Trigonal AgCdCrF6 from first principles

The starting structure is that of LiCdCrF6 (P-31c), with Li replaced by Ag.

VASP relaxed the atoms and the lattice in PBE+U, with PBE PAW potentials (F, Cr_pv, Ag, Cd), a 520 eV cutoff, Gaussian smearing of 0.05 eV, U = 3.7 eV on Cr d and 5×5×3 k-points along the computed cell's own vectors. r2SCAN was run once at that geometry, with no U, from the same starting spins. Its potential for Cr has the 3p shell in the core. The spins are collinear and spin–orbit coupling is left out, so no moment has an orbital part. An atom's moment is the part within a sphere round it, so the atoms' moments needn't add up to the cell's. In a test, such moments on V to Ni lay typically 0.2 to 0.4 μB from measured ordered moments. In a test, a search of spin orders like the one below ended with antiparallel spins for three in four known antiferromagnets, and with parallel ones for seven in eight ferromagnets.

Computing times, on virtual CPUs of a shared Intel Xeon server
Method | k-points | Work | Runs | Total CPU time
PBE+U (VASP) | 5×5×3 | 1 cell of 18 atoms, relaxed | 5 | 53 min
r2SCAN (VASP) | 5×5×3 | 1 cell of 18 atoms, fixed geometry | 1 | 74 min
A total includes any relaxation, mostly from another method's geometry, and further runs for band edges, spin states, other properties or references, whose cells and meshes can differ.

The PBE+U formation energy is against the pure elements, each relaxed by the same method but with no U on Cr. It includes the fitted corrections of Wang et al. (2021) that the Materials Project uses: −0.462 eV for each F and −1.999 eV for each Cr. In a test on known compounds, such values lay typically 0.05 eV per atom from measured enthalpies, and over 0.18 in one case of ten. It doesn't show whether the crystal is stable against other compounds.

The crystal is trigonal, P-31c (No. 163), with a = 5.705 Å, c = 9.278 Å. These and the sites are of the conventional cell, and the computed one has 18 atoms.

Element | Site | Position | Spin moment in PBE+U (μB) | Spin moment in r2SCAN (μB)
F | 12i | 0.3074, 0.3726, 0.1286 | 0.00 | 0.01
Cr | 2c | 1/3, 2/3, 1/4 | 2.92 | 2.87
Ag | 2d | 2/3, 1/3, 1/4 | 0.00 | 0.00
Cd | 2b | 0, 0, 0 | 0.00 | 0.00

Net spin moment of the 18-atom cell: PBE+U gives 6.00 μB, r2SCAN gives 6.00 μB
Formation energy: PBE+U gives −2.436 eV/atom
Volume: PBE+U gives 14.53 Å³ per atom

In PBE+U the state given has parallel spins, and a gap at the computed k-points. Its spins started with sizes of 4 μB on Cr. The crystal was first relaxed from a start with parallel spins, and one other pattern of signs was then tried at that geometry. The first state is the one given. The other had antiparallel spins that cancel, and lay within 1 meV per atom of Cr of it, above or below. So small a difference leaves the true order open. The relaxation kept the symmetry of the atoms and their starting spins. Any distortions of under 0.02 Å were then averaged out.